Crystal record: CuAg3Cd2Si2S4Te4 (C2)

CuAg3Cd2Si2S4Te4 was modelled from Cu2CdSiS2Te2 (Fmm2) by replacing 75% of the Cu by Ag in an ordered pattern.

Structure relaxed by HSE06 in the program VASP. Relaxed separately: r2SCAN (VASP).

Computing times, on virtual CPUs of a shared Intel Xeon server
Method | k-points | One run
HSE06 (VASP) | 2×2×2 | 5.5 min on 12 CPUs
r2SCAN (VASP) | 4×4×3 | 3.6 min on 16 CPUs
M08-SO (VASP) | 2×2×2 | 5.1 min on 16 CPUs
One run is the wall time to compute the 16-atom cell from scratch, at fixed geometry with those k-points, plus any analysis of its bands, orbitals and charges, which differs between methods. Semilocal runs correct the energies, forces and stresses of HSE06 (VASP) for a coarse k-mesh, and a single run's time leaves them out.

Spin-orbit coupling is left out of the properties listed below, though the crystal holds Te. The formation energy's elemental references include the S8 molecule. The HSE06 k-mesh is coarse, which can put its gap about 0.1 eV off.

Monoclinic, C2 (No. 5), with a = 8.588 Å, b = 11.728 Å, c = 8.270 Å, β = 90.7°
Si 4c (0.243, 0.9595, 0.246)
S 4c (0.233, 0.8502, 0.036), 4c (0.252, 0.3592, 0.538)
Ag 2a (0, 0.2557, 0), 2b (0, 0.7387, 1/2), 2b (0, 0.2494, 1/2)
Cu 2a (0, 0.7475, 0)
Cd 4c (0.246, 0.4669, 0.248)
Te 4c (0.019, 0.0944, 0.248), 4c (0.471, 0.0949, 0.235)

Property | Method and value
Band gap (eV) | HSE06 gives 0.99, r2SCAN gives 0.49
Formation energy (eV/atom) | HSE06 gives −0.382, r2SCAN gives −0.357
Volume per atom (Å³) | HSE06 gives 26.03, r2SCAN gives 25.75

In HSE06 the gap is direct in this ordered cell; the valence edge is mainly Te p. M08-SO typically makes a semiconductor's gap 1.7 eV too wide. The hybrid M08-SO in the program VASP disagrees on the band gap, giving 2.72 eV. PBEsol in the program GPAW disagrees on the band gap, giving 0.14 eV.

At 0 K, the machine-learned potential PET-OMAD-S+D3(BJ) finds no imaginary vibration at the zone centre. Its HSE06 energy of mixing from Cu2CdSiS2Te2 and Ag2CdSiS2Te2 in the Fmm2 structure is +4 meV/atom.